Relaxed structures: Si3CSn2

Films of Si3CSn2 with (010) faces were cut to different thicknesses. Each has the bulk's composition, and bare surfaces. Indices refer to the conventional cell of the ordered crystal (Imm2). The in-plane lattice was held at the bulk's, and all atoms relaxed.

The (010) surface of Si3CSn2 (Imm2), 5.9 Å film, relaxed in PBEsol (VASP):
6
Lattice="5.4937 0 0 0 3.7246 0 0 0 16.5627" pbc="T T F"
Sn 4.466 1.862 6.252
Si 2.746 0 7.107
Si 0.704 0 8.281
C 5.473 1.862 8.281
Si 2.746 0 9.456
Sn 4.466 1.862 10.31

The (010) surface of Si3CSn2 (Imm2), 11.8 Å film, relaxed in PBEsol (VASP):
12
Lattice="5.4937 0 0 0 3.7246 0 0 0 22.4581" pbc="T T F"
Si 2.461 0 6.103
Sn 3.945 1.862 7.043
Si 1.189 0 8.147
C 0.283 1.862 8.257
Si 2.733 0 9.926
Sn 4.496 1.862 10.12
Sn 1.75 0 12.338
Si 5.48 1.862 12.532
C 3.03 0 14.201
Si 3.936 1.862 14.311
Sn 1.198 0 15.415
Si 5.208 1.862 16.355

The (010) surface of Si3CSn2 (Imm2), 17.7 Å film, relaxed in PBEsol (VASP):
18
Lattice="5.4937 0 0 0 3.7246 0 0 0 28.3534" pbc="T T F"
Si 2.415 0 6.089
Sn 3.936 1.862 6.989
Si 1.179 0 8.16
C 0.252 1.862 8.247
Si 2.657 0 10.005
Sn 4.421 1.862 10.076
Sn 1.67 0 12.404
Si 5.441 1.862 12.45
C 3.001 0 14.177
Si 3.874 1.862 14.177
Sn 1.67 0 15.949
Si 5.441 1.862 15.904
Si 2.657 0 18.349
Sn 4.421 1.862 18.277
C 0.252 1.862 20.107
Si 1.179 0 20.194
Sn 3.936 1.862 21.365
Si 2.415 0 22.264
